Relaxed structures: BaLa2Pt

Films of BaLa2Pt with (11-20) faces were cut to different thicknesses. Each has the bulk's composition, and bare surfaces. Indices refer to the conventional cell of the ordered crystal (R-3m). The in-plane lattice was held at the bulk's, and all atoms relaxed.

BaLa2Pt (R-3m), relaxed in r2SCAN+SOC:
{"group": "R-3m", "cell": {"a": 4.317, "c": 31.275}, "sites": [["Ba", "3a", 0, 0, 0], ["La", "6c", 0, 0, 0.2161], ["Pt", "3b", 0, 0, 0.5]]}

The (11-20) surface of BaLa2Pt (R-3m), 4.2 Å film, relaxed in r2SCAN:
8
Lattice="10.7052 0.0462 0 -1.7689 7.2578 0 0 0 15.1118" pbc="T T F"
Ba -0.884 3.629 6.167
Pt 5.353 0.023 6.645
La 3.294 1.892 6.633
La 5.643 5.412 6.633
La 6.527 1.783 8.478
Pt 4.468 3.652 8.467
La 2.409 5.521 8.478
Ba 0 0 8.944

The (11-20) surface of BaLa2Pt (R-3m), 4.2 Å film, relaxed in PBEsol:
8
Lattice="10.2973 0 0 -1.7322 7.107 0 0 0 15.1118" pbc="T T F"
Ba -0.866 3.554 6.218
Pt 5.149 0 6.572
La 3.117 1.905 6.652
La 5.448 5.202 6.652
La 6.314 1.648 8.46
Pt 4.283 3.554 8.54
La 2.251 5.459 8.46
Ba 0 0 8.894

The (11-20) surface of BaLa2Pt (R-3m), 4.2 Å film, relaxed in r2SCAN+SOC:
8
Lattice="10.7091 0.0456 0 -1.77 7.2621 0 0 0 15.1118" pbc="T T F"
Ba -0.885 3.631 6.157
La 3.298 1.877 6.632
La 5.641 5.431 6.632
Pt 5.355 0.023 6.657
La 6.526 1.8 8.48
Pt 4.47 3.654 8.454
La 2.413 5.508 8.48
Ba 0 0 8.955

The (11-20) surface of BaLa2Pt (R-3m), 6.3 Å film, relaxed in r2SCAN:
12
Lattice="10.7052 0.0462 0 -1.7689 7.2578 0 0 0 17.2236" pbc="T T F"
Ba -0.884 3.629 6.253
Pt 5.353 0.023 6.524
La 3.26 1.871 6.698
La 5.676 5.433 6.698
Ba 0 0 8.612
La 6.554 1.614 8.612
Pt 4.468 3.652 8.612
La 2.383 5.69 8.612
La 3.26 1.871 10.526
La 5.676 5.433 10.526
Pt 5.353 0.023 10.7
Ba -0.884 3.629 10.97

The (11-20) surface of BaLa2Pt (R-3m), 6.3 Å film, relaxed in PBEsol:
12
Lattice="10.2973 0 0 -1.7322 7.107 0 0 0 17.2236" pbc="T T F"
Ba -0.866 3.554 6.376
Pt 5.149 0 6.523
La 3.084 1.832 6.706
La 5.481 5.275 6.706
Ba 0 0 8.612
La 6.345 1.518 8.612
Pt 4.283 3.554 8.612
La 2.22 5.589 8.612
La 3.084 1.832 10.518
La 5.481 5.275 10.518
Pt 5.149 0 10.7
Ba -0.866 3.554 10.847

The (11-20) surface of BaLa2Pt (R-3m), 6.3 Å film, relaxed in r2SCAN+SOC:
12
Lattice="10.7091 0.0456 0 -1.77 7.2621 0 0 0 17.2236" pbc="T T F"
Ba -0.885 3.631 6.252
Pt 5.355 0.023 6.524
La 3.279 1.87 6.688
La 5.66 5.438 6.688
Ba 0 0 8.612
La 6.552 1.62 8.612
Pt 4.47 3.654 8.612
La 2.388 5.688 8.612
La 3.279 1.87 10.536
La 5.66 5.438 10.536
Pt 5.355 0.023 10.7
Ba -0.885 3.631 10.972

The (11-20) surface of BaLa2Pt (R-3m), 8.4 Å film, relaxed in r2SCAN:
16
Lattice="10.7052 0.0462 0 -1.7689 7.2578 0 0 0 19.3353" pbc="T T F"
Ba -0.884 3.629 6.024
Pt 5.353 0.023 6.504
La 3.319 1.93 6.66
La 5.617 5.374 6.66
La 6.592 1.638 8.526
La 2.345 5.666 8.526
Pt 4.468 3.652 8.604
Ba 0 0 8.67
Pt 5.353 0.023 10.731
Ba -0.884 3.629 10.665
La 3.229 2.037 10.81
La 5.707 5.267 10.81
La 6.501 1.745 12.675
La 2.435 5.559 12.675
Pt 4.468 3.652 12.831
Ba 0 0 13.311

The (11-20) surface of BaLa2Pt (R-3m), 8.4 Å film, relaxed in PBEsol:
16
Lattice="10.2973 0 0 -1.7322 7.107 0 0 0 19.3353" pbc="T T F"
Ba -0.866 3.554 6.181
Pt 5.149 0 6.525
La 3.138 1.891 6.687
La 5.427 5.216 6.687
La 6.391 1.557 8.544
La 2.174 5.55 8.544
Pt 4.283 3.554 8.637
Ba 0 0 8.705
Ba -0.866 3.554 10.63
Pt 5.149 0 10.698
La 3.04 1.996 10.791
La 5.525 5.111 10.791
La 6.293 1.663 12.648
La 2.272 5.444 12.648
Pt 4.283 3.554 12.81
Ba 0 0 13.155

The (11-20) surface of BaLa2Pt (R-3m), 8.4 Å film, relaxed in r2SCAN+SOC:
16
Lattice="10.7091 0.0456 0 -1.77 7.2621 0 0 0 19.3353" pbc="T T F"
Ba -0.885 3.631 6.026
Pt 5.355 0.023 6.509
La 3.325 1.922 6.66
La 5.614 5.385 6.66
La 6.585 1.642 8.532
La 2.354 5.665 8.532
Pt 4.47 3.654 8.596
Ba 0 0 8.676
Pt 5.355 0.023 10.74
Ba -0.885 3.631 10.66
La 3.239 2.034 10.803
La 5.7 5.273 10.803
La 6.499 1.754 12.676
La 2.44 5.553 12.676
Pt 4.47 3.654 12.826
Ba 0 0 13.309

The (11-20) surface of BaLa2Pt (R-3m), 10.6 Å film, relaxed in r2SCAN:
20
Lattice="10.7052 0.0462 0 -1.7689 7.2578 0 0 0 21.4471" pbc="T T F"
Ba -0.884 3.629 6.037
Pt 5.353 0.023 6.509
La 3.298 1.936 6.684
La 5.638 5.368 6.684
Ba 0 0 8.521
La 6.569 1.623 8.533
La 2.367 5.681 8.533
Pt 4.468 3.652 8.618
Pt 5.353 0.023 10.724
La 3.199 1.925 10.724
Ba -0.884 3.629 10.724
La 5.737 5.379 10.724
Pt 4.468 3.652 12.829
Ba 0 0 12.926
La 6.569 1.623 12.914
La 2.367 5.681 12.914
La 3.298 1.936 14.763
La 5.638 5.368 14.763
Pt 5.353 0.023 14.938
Ba -0.884 3.629 15.411

The (11-20) surface of BaLa2Pt (R-3m), 10.6 Å film, relaxed in PBEsol:
20
Lattice="10.2973 0 0 -1.7322 7.107 0 0 0 21.4471" pbc="T T F"
Ba -0.866 3.554 6.248
Pt 5.149 0 6.558
La 3.117 1.892 6.738
La 5.448 5.215 6.738
Ba 0 0 8.614
La 6.368 1.545 8.58
La 2.197 5.562 8.58
Pt 4.283 3.554 8.676
Pt 5.149 0 10.724
La 2.99 1.872 10.724
Ba -0.866 3.554 10.724
La 5.575 5.235 10.724
Ba 0 0 12.833
Pt 4.283 3.554 12.771
La 6.368 1.545 12.868
La 2.197 5.562 12.868
La 3.117 1.892 14.709
La 5.448 5.215 14.709
Pt 5.149 0 14.889
Ba -0.866 3.554 15.199

The (11-20) surface of BaLa2Pt (R-3m), 10.6 Å film, relaxed in r2SCAN+SOC:
20
Lattice="10.7091 0.0456 0 -1.77 7.2621 0 0 0 21.4471" pbc="T T F"
Ba -0.885 3.631 6.044
Pt 5.355 0.023 6.501
La 3.309 1.93 6.661
La 5.63 5.378 6.661
Ba 0 0 8.523
La 6.563 1.623 8.529
La 2.376 5.684 8.529
Pt 4.47 3.654 8.593
Pt 5.355 0.023 10.724
La 3.23 1.947 10.724
Ba -0.885 3.631 10.724
La 5.709 5.36 10.724
Ba 0 0 12.924
La 6.563 1.623 12.918
Pt 4.47 3.654 12.854
La 2.376 5.684 12.918
La 3.309 1.93 14.786
La 5.63 5.378 14.786
Pt 5.355 0.023 14.946
Ba -0.885 3.631 15.403
